Relaxed structures: PtCoO2

In PtCoO2, every Pt atom was replaced by Ni or Pd. Each began in the structure of PtCoO2, and the atoms and the lattice relaxed within its symmetry.

NiCoO2 (R-3m), held on the lattice of PtCoO2, spin-polarized, relaxed in PBEsol (VASP):
{"group": "R-3m", "cell": {"a": 2.807, "c": 17.732}, "sites": [["Co", "3b", 0, 0, 0.5], ["Ni", "3a", 0, 0, 0], ["O", "6c", 0, 0, 0.1081]]}
